Computed properties of Mo3Se5Te (Cm)

The starting structure is that of MoSe2 (R3m), with 1/6 of the Se replaced by Te in one ordered arrangement.

r2SCAN+D3(BJ): meta-GGA DFT (VASP), gave the structure
HSE06@PBE: hybrid DFT (GPAW), at the r2SCAN+D3(BJ) geometry
rev-vdW-DF2: plane-wave DFT (Quantum ESPRESSO), relaxed for itself

Computing times, on virtual CPUs of a shared AMD EPYC server
Method | k-points | One run
r2SCAN+D3(BJ) (VASP) | 8×8×8 | not given
r2SCAN+D3(BJ) (GPAW) | 8×8×8 | 29 min on 8 CPUs
rev-vdW-DF2 (Quantum ESPRESSO) | 8×8×8 | not given
r2SCAN (VASP) | 8×8×8 | not given
HSE06@PBE (GPAW) | 5×5×5 | 36 min on 8 CPUs
One run is the wall time to compute the 9-atom cell from scratch, at fixed geometry with those k-points, plus any analysis of its bands, orbitals and charges, which differs between methods.

Spin-orbit coupling is left out of the properties listed below, though the crystal holds Te.

The crystal is monoclinic, Cm (No. 8), with a = 13.377 Å, b = 3.344 Å, c = 10.197 Å, β = 122.6°. Its sites are Se 2a (0.4413, 0, 0.1387), 2a (0.6668, 0, 0.0897), 2a (0.1079, 0, 0.4704), 2a (0.3290, 0, 0.4146), 2a (0.7799, 0, 0.8047); Mo 2a (0.1078, 0, 0.2227), 2a (0.7738, 0, 0.5520), 2a (0.4456, 0, 0.8935); Te 2a (0.0133, 0, 0.7473).

At 0 K, the machine-learned potential PET-OMAD-S+D3(BJ) finds no imaginary vibration in a supercell of 72 atoms.

Property | Method and value
Band gap (eV) | r2SCAN+D3(BJ) gives 0.96, HSE06@PBE gives 1.26, rev-vdW-DF2 gives 0.81
Formation energy (eV/atom) | r2SCAN+D3(BJ) gives −0.668, rev-vdW-DF2 gives −0.596
Volume per atom (Å³) | r2SCAN+D3(BJ) gives 21.35, rev-vdW-DF2 gives 21.46
Harmonic-mean hole mass (m_e) | r2SCAN+D3(BJ) gives 0.99

In r2SCAN+D3(BJ) the gap is indirect; the valence edge is mainly Mo d; the conduction edge is mainly Mo d. The machine-learned potential PET-OMAD-S+D3(BJ) disagrees on the volume per atom, giving 19.30 Å³.